Crystal record: CaMn2Se4 (Fd-3m)

The starting structure is that of ZnMn2Se4 (Fd-3m), with Zn replaced by Ca.

PBE: plane-wave DFT, gave the structure
MACE-MPA-0: machine-learned potential, relaxed for itself

Computing times, on virtual CPUs of a shared Intel Xeon (Granite Rapids) server
Method | k-points | One run
PBE | 5×5×5 | 68 s on 2 CPUs
r2SCAN | 5×5×5 | 3.9 min on 2 CPUs
MACE-MPA-0 | n/a | under 1 s on 1 CPU
One run is the wall time to compute the 14-atom cell from scratch, at fixed geometry with those k-points, plus any analysis of its bands, orbitals and charges, which differs between methods.

A machine-learned potential finds that this structure, once disturbed, distorts and gains at least 77 meV per atom. The density of states is a broadened average over interpolated bands, and can be 20% or more from the value at the Fermi level itself. The formation energy's elemental references include antiferromagnetic fcc Mn. Bulk CaMn2Se4 was computed with parallel spins. At its relaxed geometry under PBE, the lower of two antiparallel starts ends within 15 meV per magnetic atom, so the true order is left open.

The crystal is cubic (Fd-3m). Its primitive cell in extended XYZ format, in Å:
14
Lattice="0 5.6153 5.6153 5.6153 0 5.6153 5.6153 5.6153 0" pbc="T T T"
Ca 8.423 8.423 8.423
Ca 5.615 5.615 5.615
Mn 1.404 4.212 4.212
Mn 4.212 1.404 4.212
Mn 4.212 4.212 1.404
Mn 1.404 1.404 1.404
Se 10.029 6.817 6.817
Se 6.817 10.029 6.817
Se 6.817 6.817 10.029
Se 10.029 10.029 10.029
Se 4.009 7.221 7.221
Se 7.221 4.009 7.221
Se 7.221 7.221 4.009
Se 4.009 4.009 4.009

Property | Method and value
Formation energy (eV/atom) | PBE gives −0.732, MACE-MPA-0 gives −0.770
Spin moment per atom (μB) | PBE gives 1.14
Volume per atom (Å³) | PBE gives 25.29, MACE-MPA-0 gives 25.16
Bulk modulus (GPa) | MACE-MPA-0 gives 60
Density of states within 0.4 eV of E_F (states/eV per atom) | PBE gives 0.50

It has no band gap in PBE, and the states at the Fermi level are mainly Se p and Mn d.

At 0 K, MACE-MPA-0 finds no imaginary vibration at the zone centre.